Relaxed structures: Cd5Zn5S2Te8

One point defect at a time was put into Cd5Zn5S2Te8: Zn vacancy (site 5 of 5); Cd vacancy (site 4 of 5); Zn interstitial. The perfect cell has 40 atoms. Its lattice was held, and the atoms relaxed.

Cd5Zn5S2Te8 (P1), relaxed in PBEsol:
40
Lattice="0 8.6806 0 0.5251 4.3403 -7.5079 -17.8094 -2.1702 -0.0199" pbc="T T T"
Te -9.392 6.511 -7.064
Te -9.392 10.852 -7.064
Cd -6.63 6.509 -6.812
Cd -6.63 10.849 -6.812
Te -16.519 4.341 -6.241
Te -16.519 8.681 -6.241
Zn -13.892 4.339 -6.059
Zn -13.892 8.679 -6.059
Te -5.768 4.339 -5.34
Te -5.768 8.679 -5.34
Cd -2.98 4.34 -5.226
Cd -2.98 8.681 -5.226
Te -13.177 2.169 -4.724
Te -13.177 6.509 -4.724
Cd -10.397 2.171 -4.483
Cd -10.397 6.511 -4.483
S -2.426 2.17 -3.823
S -2.426 6.51 -3.823
Cd 0.091 2.17 -3.744
Cd 0.091 6.51 -3.744
Te -9.406 4.341 -3.068
Te -9.406 8.681 -3.068
Zn -6.776 4.34 -2.943
Zn -6.776 8.681 -2.943
Te -16.702 2.17 -2.424
Te -16.702 6.51 -2.424
Zn -14.102 2.17 -2.255
Zn -14.102 6.511 -2.255
Te -5.885 2.17 -1.765
Te -5.885 6.51 -1.765
Zn -3.251 2.171 -1.537
Zn -3.251 6.511 -1.537
Te -13.315 0 -0.969
Te -13.315 4.34 -0.969
Zn -10.692 0.001 -0.792
Zn -10.692 4.341 -0.792
S -2.805 0.001 -0.326
S -2.805 4.341 -0.326
Cd -0.309 0.001 -0.041
Cd -0.309 4.341 -0.041

A neutral Zn vacancy (site 5 of 5) in Cd5Zn5S2Te8 (P1), 40-atom cell, relaxed in PBEsol:
39
Lattice="0 8.6806 0 0.5251 4.3403 -7.5079 -17.8094 -2.1702 -0.0199" pbc="T T T"
Te -9.411 6.513 -7.066
Te -9.433 10.848 -7.039
Cd -6.651 6.519 -6.81
Cd -6.669 10.84 -6.807
Te -16.512 4.377 -6.236
Te -16.511 8.645 -6.236
Zn -13.844 4.277 -6.096
Zn -13.845 8.743 -6.095
Te -5.778 4.338 -5.34
Te -5.735 8.681 -5.335
Cd -2.979 4.339 -5.233
Cd -2.922 8.68 -5.22
Te -13.22 6.51 -4.727
Te -13.3 2.169 -4.609
Cd -10.541 2.171 -4.474
Cd -10.448 6.511 -4.485
S -2.388 2.183 -3.816
S -2.392 6.497 -3.815
Cd 0.133 2.321 -3.669
Cd 0.131 6.361 -3.669
Te -9.446 4.332 -3.052
Te -9.439 8.69 -3.056
Zn -6.803 8.681 -2.951
Zn -6.81 4.339 -2.943
Te -16.683 6.511 -2.471
Te -16.29 2.171 -2.396
Zn -14.058 6.511 -2.18
Te -5.891 2.169 -1.765
Te -5.9 6.511 -1.76
Zn -3.245 2.169 -1.541
Zn -3.25 6.512 -1.539
Te -13.378 0.092 -1.028
Te -13.384 4.248 -1.029
Zn -10.795 -0.01 -0.786
Zn -10.804 4.35 -0.785
S -2.779 0 -0.328
S -2.774 4.341 -0.339
Cd -0.255 4.341 -0.239
Cd -0.26 0.001 -0.05

A neutral Cd vacancy (site 4 of 5) in Cd5Zn5S2Te8 (P1), 40-atom cell, relaxed in PBEsol:
39
Lattice="0 8.6806 0 0.5251 4.3403 -7.5079 -17.8094 -2.1702 -0.0199" pbc="T T T"
Te -9.416 6.511 -7.049
Te -9.53 10.851 -6.867
Cd -6.658 6.509 -6.788
Cd -6.786 10.849 -6.8
Te -16.477 4.336 -6.243
Te -16.464 8.687 -6.247
Zn -13.816 4.241 -6.015
Zn -13.806 8.781 -6.015
Te -5.81 4.319 -5.313
Te -5.804 8.698 -5.314
Cd -3.021 4.336 -5.225
Cd -3.014 8.684 -5.231
Te -13.127 6.509 -4.751
Te -12.835 2.172 -4.748
Cd -10.323 6.51 -4.375
S -2.426 2.17 -3.822
Cd 0.089 2.174 -3.759
S -2.45 6.51 -3.82
Cd 0.067 6.506 -3.756
Te -9.492 4.112 -3.163
Te -9.489 8.908 -3.162
Zn -6.91 4.336 -2.918
Zn -6.906 8.686 -2.92
Te -16.638 2.173 -2.451
Zn -13.996 2.172 -2.4
Te -16.674 6.507 -2.434
Zn -14.039 6.51 -2.273
Te -5.909 2.171 -1.753
Te -5.969 6.509 -1.743
Zn -3.274 2.174 -1.538
Zn -3.309 6.508 -1.536
Te -13.292 0.016 -0.986
Te -13.288 4.325 -0.986
Zn -10.639 -0.063 -0.814
Zn -10.636 4.405 -0.815
S -2.814 -0.004 -0.324
S -2.789 4.346 -0.326
Cd -0.282 4.344 -0.062
Cd -0.317 -0.002 -0.048

A neutral Zn interstitial in Cd5Zn5S2Te8 (P1), 40-atom cell, relaxed in PBEsol:
41
Lattice="0 8.6806 0 0.5251 4.3403 -7.5079 -17.8094 -2.1702 -0.0199" pbc="T T T"
Cd 0.218 4.451 -7.394
S -2.228 5.01 -7.391
Zn -3.432 11.775 -7.213
Te -9.444 6.516 -7.032
Te -9.456 10.857 -7.042
Cd -6.68 6.428 -6.864
Cd -6.712 10.686 -6.769
Te -16.626 8.681 -6.214
Te -16.519 4.398 -6.024
Zn -13.907 4.377 -5.959
Zn -14.001 8.701 -6.008
Cd -3.286 9.677 -5.76
Te -5.802 4.269 -5.37
Te -5.783 8.539 -5.319
Cd -3.014 4.615 -4.803
Te -13.228 2.17 -4.676
Te -13.235 6.562 -4.647
Cd -10.462 2.12 -4.468
Cd -10.461 6.525 -4.458
Cd 0.058 2.181 -3.688
S -2.442 2.339 -3.69
Cd -0.049 6.558 -3.569
S -2.532 6.722 -3.603
Te -9.541 4.319 -3.057
Zn -6.936 4.247 -3.009
Te -9.453 8.666 -3.025
Zn -6.825 8.652 -2.95
Te -16.696 2.191 -2.417
Te -16.769 6.559 -2.301
Zn -14.114 2.191 -2.201
Zn -14.167 6.537 -2.18
Te -5.938 2.141 -1.807
Te -6.016 6.418 -1.791
Zn -3.376 5.873 -1.706
Zn -3.293 2.24 -1.521
Te -13.373 0.023 -0.891
Te -13.383 4.361 -0.903
Zn -10.757 0.013 -0.757
Zn -10.766 4.344 -0.746
S -2.72 4.162 -0.376
Cd -0.237 4.265 -0.028
